Relaxed structures: CuGa2

In CuGa2, one Cu atom in 8 was replaced by Ni or Pt. All runs used one cell of 24 atoms, in which the atoms and the lattice relaxed.

Ni substituting for Cu in CuGa2 (P4/mmm), 1 in 8, relaxed in LDA (GPAW):
{"group": "I4/mmm", "cell": {"a": 7.843, "c": 11.34}, "sites": [["Cu", "2b", 0, 0, 0.5], ["Cu", "4c", 0, 0.5, 0], ["Cu", "8h", 0.2459, 0.2459, 0.5], ["Ga", "16n", 0, 0.2454, 0.1378], ["Ga", "16n", 0, 0.2512, 0.3553], ["Ni", "2a", 0, 0, 0]]}

Pt substituting for Cu in CuGa2 (P4/mmm), 1 in 8, relaxed in LDA (GPAW):
{"group": "I4/mmm", "cell": {"a": 7.908, "c": 11.407}, "sites": [["Cu", "2b", 0, 0, 0.5], ["Cu", "4c", 0, 0.5, 0], ["Cu", "8h", 0.2455, 0.2455, 0.5], ["Ga", "16n", 0, 0.2492, 0.3574], ["Ga", "16n", 0, 0.2551, 0.1415], ["Pt", "2a", 0, 0, 0]]}
